Relaxed structures: MgGeN2

One point defect at a time was put into strained MgGeN2: N vacancy (next to 3 Ge and 1 Mg); Ge vacancy; O interstitial. The perfect cell has 36 atoms. Its lattice was held, and the atoms relaxed.

MgGeN2 (P3m1), under +2% of biaxial strain in the (0001) plane (on the ordered crystal's own axes), relaxed in PBEsol (VASP):
{"group": "P3m1", "cell": {"a": 3.273, "c": 5.316}, "sites": [["Ge", "1b", "1/3", "2/3", 0.974], ["Mg", "1a", 0, 0, 0.5141], ["N", "1a", 0, 0, 0.1099], ["N", "1b", "1/3", "2/3", 0.642]]}

A neutral N vacancy (next to 3 Ge and 1 Mg) in MgGeN2 (P3m1), under +2% of biaxial strain in the (0001) plane (on the ordered crystal's own axes), 36-atom cell, spin-polarized, relaxed in PBEsol (VASP):
{"group": "R3m", "cell": {"a": 9.82, "c": 15.949}, "sites": [["Ge", "9b", 0.2202, 0.4403, 0.3282], ["Ge", "9b", 0.2214, 0.1107, 0.9907], ["Ge", "9b", 0.2221, 0.4441, 0.9904], ["Mg", "3a", 0, 0, 0.1693], ["Mg", "3a", 0, 0, 0.5055], ["Mg", "3a", 0, 0, 0.8389], ["Mg", "18c", 0, 0.3339, 0.8376], ["N", "3a", 0, 0, 0.0347], ["N", "3a", 0, 0, 0.3698], ["N", "9b", 0.2212, 0.1106, 0.2127], ["N", "9b", 0.222, 0.444, 0.546], ["N", "9b", 0.2221, 0.4441, 0.2171], ["N", "18c", 0.0007, 0.3391, 0.703]]}

A neutral Ge vacancy in MgGeN2 (P3m1), under +2% of biaxial strain in the (0001) plane (on the ordered crystal's own axes), 36-atom cell, spin-polarized, relaxed in PBEsol (VASP):
{"group": "R3m", "cell": {"a": 9.82, "c": 15.949}, "sites": [["Ge", "3a", 0, 0, 0.2179], ["Ge", "3a", 0, 0, 0.8836], ["Ge", "18c", 0.0073, 0.3352, 0.5501], ["Mg", "9b", 0.1004, 0.5502, 0.0571], ["Mg", "9b", 0.1109, 0.2218, 0.7239], ["Mg", "9b", 0.1109, 0.2219, 0.059], ["N", "3a", 0, 0, 0.1054], ["N", "3a", 0, 0, 0.4078], ["N", "3a", 0, 0, 0.7713], ["N", "9b", 0.0704, 0.5352, 0.2646], ["N", "9b", 0.1075, 0.5537, 0.9242], ["N", "9b", 0.1098, 0.5549, 0.5915], ["N", "18c", 0.001, 0.3341, 0.771]]}

A neutral O interstitial in MgGeN2 (P3m1), under +2% of biaxial strain in the (0001) plane (on the ordered crystal's own axes), 36-atom cell, relaxed in PBEsol (VASP):
37
Lattice="4.9099 2.8347 5.3163 0 5.6694 -5.3163 -4.9099 2.8347 5.3163" pbc="T T T"
Mg 0.007 5.673 -2.834
O -0.677 5.279 -0.996
N 0.545 5.984 -0.673
Ge 0.004 1.922 0.133
Ge -3.244 7.546 0.133
Ge 3.31 7.58 0.098
Ge -1.889 4.579 0.197
Ge 1.787 4.764 0.182
Ge 0.109 7.67 0.182
N 3.259 7.551 1.841
N -0.004 1.913 1.888
N -1.632 4.727 1.921
N 1.661 4.724 1.937
N -3.255 7.545 1.888
N 0.012 7.581 1.937
Mg -1.627 2.825 2.619
Mg 1.632 2.832 2.602
Mg -3.277 5.682 2.619
Mg 0.013 5.677 2.58
Mg 3.284 5.698 2.62
Mg -1.641 8.501 2.602
Mg 1.667 8.499 2.62
N -1.601 2.828 4.748
N 1.67 2.913 4.738
N -3.261 5.703 4.748
N -1.552 8.494 4.738
N 3.18 5.619 4.76
N -0.017 5.659 4.759
N 1.546 8.449 4.76
Ge -1.634 4.726 5.475
Ge 1.628 4.701 5.49
Ge -0.025 7.563 5.49
N -1.643 4.721 7.24
N 1.637 4.725 7.261
N 0 7.56 7.261
Mg -0.003 5.668 7.913
N 0.032 5.688 10.048
